Relaxed structures: C4H8N2O4

Hydrostatic pressure was applied to C4H8N2O4. The atoms and the lattice relaxed at each pressure.

C4H8N2O4 (C2/m), relaxed in LDA (Quantum ESPRESSO):
{"group": "C2/m", "cell": {"a": 7.887, "b": 10.282, "c": 4.137, "beta": 111.4}, "sites": [["C", "4i", 0.0665, 0, 0.9595], ["C", "4i", 0.2244, 0, 0.8592], ["H", "8j", 0.0579, 0.3405, 0.3547], ["H", "8j", 0.1057, 0.2237, 0.6662], ["N", "4h", 0, 0.2829, 0.5], ["O", "8j", 0.215, 0.3905, 0.1799]]}

C4H8N2O4 (C2/m), at 2 GPa, relaxed in HSE06+D3 (VASP) (doubtful: two programs disagree under rVV10):
{"group": "C2/m", "cell": {"a": 8.09, "b": 10.32, "c": 3.942, "beta": 110.11}, "sites": [["C", "4i", 0.0668, 0, 0.9656], ["C", "4i", 0.2248, 0, 0.8666], ["H", "8j", 0.0569, 0.3386, 0.3545], ["H", "8j", 0.0985, 0.2253, 0.6692], ["N", "4h", 0, 0.2821, 0.5], ["O", "8j", 0.2162, 0.3911, 0.1731]]}

C4H8N2O4 (C2/m), at 2 GPa, relaxed in rVV10 (our DFT code) (doubtful: two programs disagree under rVV10):
{"group": "C2/m", "cell": {"a": 8.243, "b": 10.383, "c": 3.87, "beta": 110.17}, "sites": [["C", "4i", 0.0668, 0, 0.9666], ["C", "4i", 0.2238, 0, 0.8714], ["H", "8j", 0.0557, 0.3387, 0.35], ["H", "8j", 0.0984, 0.2247, 0.6738], ["N", "4h", 0, 0.2815, 0.5], ["O", "8j", 0.2165, 0.3905, 0.1671]]}

C4H8N2O4 (C2/m), at 2 GPa, relaxed in r2SCAN+D3(BJ) (our DFT code) (doubtful: two programs disagree under rVV10):
{"group": "C2/m", "cell": {"a": 8.229, "b": 10.34, "c": 3.784, "beta": 109.49}, "sites": [["C", "4i", 0.067, 0, 0.9676], ["C", "4i", 0.2255, 0, 0.8746], ["H", "8j", 0.0553, 0.3356, 0.3479], ["H", "8j", 0.0971, 0.2221, 0.674], ["N", "4h", 0, 0.2783, 0.5], ["O", "8j", 0.2152, 0.3912, 0.1626]]}

C4H8N2O4 (C2/m), at 2 GPa, relaxed in LDA (Quantum ESPRESSO):
{"group": "C2/m", "cell": {"a": 8.024, "b": 10.228, "c": 3.787, "beta": 110.64}, "sites": [["C", "4i", 0.0678, 0, 0.9643], ["C", "4i", 0.2273, 0, 0.8703], ["H", "8j", 0.0563, 0.3354, 0.3422], ["H", "8j", 0.1048, 0.2182, 0.6772], ["N", "4h", 0, 0.2764, 0.5], ["O", "8j", 0.212, 0.39, 0.1673]]}

C4H8N2O4 (C2/m), at 4 GPa, relaxed in HSE06+D3 (VASP) (doubtful: two programs disagree under rVV10):
{"group": "C2/m", "cell": {"a": 8.146, "b": 10.262, "c": 3.71, "beta": 109.6}, "sites": [["C", "4i", 0.0678, 0, 0.969], ["C", "4i", 0.2272, 0, 0.8742], ["H", "8j", 0.0564, 0.3347, 0.3464], ["H", "8j", 0.0982, 0.2207, 0.6772], ["N", "4h", 0, 0.277, 0.5], ["O", "8j", 0.2137, 0.3906, 0.1649]]}

C4H8N2O4 (C2/m), at 4 GPa, relaxed in rVV10 (our DFT code) (doubtful: two programs disagree under rVV10):
{"group": "C2/m", "cell": {"a": 8.304, "b": 10.33, "c": 3.638, "beta": 109.53}, "sites": [["C", "4i", 0.0678, 0, 0.9709], ["C", "4i", 0.2257, 0, 0.8787], ["H", "8j", 0.056, 0.335, 0.3428], ["H", "8j", 0.0976, 0.2204, 0.6826], ["N", "4h", 0, 0.2767, 0.5], ["O", "8j", 0.2147, 0.3901, 0.1602]]}

C4H8N2O4 (C2/m), at 4 GPa, relaxed in r2SCAN+D3(BJ) (our DFT code) (doubtful: two programs disagree under rVV10):
{"group": "C2/m", "cell": {"a": 8.275, "b": 10.299, "c": 3.559, "beta": 108.94}, "sites": [["C", "4i", 0.0679, 0, 0.9716], ["C", "4i", 0.2273, 0, 0.8816], ["H", "8j", 0.0559, 0.3319, 0.3413], ["H", "8j", 0.0963, 0.2179, 0.6835], ["N", "4h", 0, 0.2737, 0.5], ["O", "8j", 0.2135, 0.3908, 0.1561]]}

C4H8N2O4 (C2/m), at 4 GPa, relaxed in LDA (Quantum ESPRESSO):
{"group": "C2/m", "cell": {"a": 8.111, "b": 10.241, "c": 3.51, "beta": 109.71}, "sites": [["C", "4i", 0.0688, 0, 0.9685], ["C", "4i", 0.2292, 0, 0.8781], ["H", "8j", 0.0569, 0.3305, 0.3337], ["H", "8j", 0.1034, 0.2131, 0.6878], ["N", "4h", 0, 0.2703, 0.5], ["O", "8j", 0.2104, 0.3901, 0.1597]]}

C4H8N2O4 (C2/m), at 6 GPa, relaxed in HSE06+D3 (VASP):
{"group": "C2/m", "cell": {"a": 8.165, "b": 10.231, "c": 3.539, "beta": 109.27}, "sites": [["C", "4i", 0.0685, 0, 0.9717], ["C", "4i", 0.2289, 0, 0.8798], ["H", "8j", 0.0567, 0.3314, 0.3412], ["H", "8j", 0.0979, 0.217, 0.6847], ["N", "4h", 0, 0.2731, 0.5], ["O", "8j", 0.2119, 0.3903, 0.1598]]}

C4H8N2O4 (C2/m), at 6 GPa, relaxed in rVV10 (our DFT code):
{"group": "C2/m", "cell": {"a": 8.322, "b": 10.294, "c": 3.476, "beta": 109.13}, "sites": [["C", "4i", 0.0684, 0, 0.9733], ["C", "4i", 0.2273, 0, 0.884], ["H", "8j", 0.0561, 0.3319, 0.3372], ["H", "8j", 0.0976, 0.2167, 0.6888], ["N", "4h", 0, 0.2728, 0.5], ["O", "8j", 0.2131, 0.3897, 0.1553]]}

C4H8N2O4 (C2/m), at 6 GPa, relaxed in r2SCAN+D3(BJ) (our DFT code):
{"group": "C2/m", "cell": {"a": 8.276, "b": 10.262, "c": 3.412, "beta": 108.7}, "sites": [["C", "4i", 0.0687, 0, 0.975], ["C", "4i", 0.229, 0, 0.8868], ["H", "8j", 0.0561, 0.3292, 0.3364], ["H", "8j", 0.0965, 0.2146, 0.6901], ["N", "4h", 0, 0.2702, 0.5], ["O", "8j", 0.2118, 0.3905, 0.1515]]}

C4H8N2O4 (C2/m), at 6 GPa, relaxed in LDA (Quantum ESPRESSO):
{"group": "C2/m", "cell": {"a": 8.147, "b": 10.219, "c": 3.343, "beta": 109.31}, "sites": [["C", "4i", 0.0695, 0, 0.9722], ["C", "4i", 0.2303, 0, 0.8835], ["H", "8j", 0.0585, 0.3281, 0.3306], ["H", "8j", 0.1022, 0.2104, 0.6976], ["N", "4h", 0, 0.2672, 0.5], ["O", "8j", 0.2096, 0.3899, 0.1554]]}

C4H8N2O4 (C2/m), at 8 GPa, relaxed in HSE06+D3 (VASP):
{"group": "C2/m", "cell": {"a": 8.162, "b": 10.216, "c": 3.406, "beta": 109.08}, "sites": [["C", "4i", 0.0691, 0, 0.9742], ["C", "4i", 0.2306, 0, 0.8845], ["H", "8j", 0.0571, 0.3285, 0.3371], ["H", "8j", 0.098, 0.2137, 0.6912], ["N", "4h", 0, 0.2695, 0.5], ["O", "8j", 0.2102, 0.3902, 0.1554]]}

C4H8N2O4 (C2/m), at 8 GPa, relaxed in rVV10 (our DFT code):
{"group": "C2/m", "cell": {"a": 8.317, "b": 10.255, "c": 3.364, "beta": 108.99}, "sites": [["C", "4i", 0.0691, 0, 0.9763], ["C", "4i", 0.2286, 0, 0.8882], ["H", "8j", 0.0568, 0.3299, 0.3342], ["H", "8j", 0.0974, 0.2143, 0.6953], ["N", "4h", 0, 0.2702, 0.5], ["O", "8j", 0.2119, 0.3894, 0.1519]]}

C4H8N2O4 (C2/m), at 8 GPa, relaxed in r2SCAN+D3(BJ) (our DFT code):
{"group": "C2/m", "cell": {"a": 8.258, "b": 10.23, "c": 3.31, "beta": 108.66}, "sites": [["C", "4i", 0.0695, 0, 0.978], ["C", "4i", 0.2304, 0, 0.8911], ["H", "8j", 0.0569, 0.3271, 0.334], ["H", "8j", 0.0966, 0.2121, 0.6963], ["N", "4h", 0, 0.2676, 0.5], ["O", "8j", 0.2104, 0.3903, 0.1485]]}

C4H8N2O4 (C2/m), at 8 GPa, relaxed in LDA (Quantum ESPRESSO):
{"group": "C2/m", "cell": {"a": 8.123, "b": 10.218, "c": 3.237, "beta": 109.26}, "sites": [["C", "4i", 0.0704, 0, 0.9756], ["C", "4i", 0.2323, 0, 0.8885], ["H", "8j", 0.0589, 0.3255, 0.3274], ["H", "8j", 0.1027, 0.2075, 0.7036], ["N", "4h", 0, 0.264, 0.5], ["O", "8j", 0.2076, 0.3899, 0.1512]]}
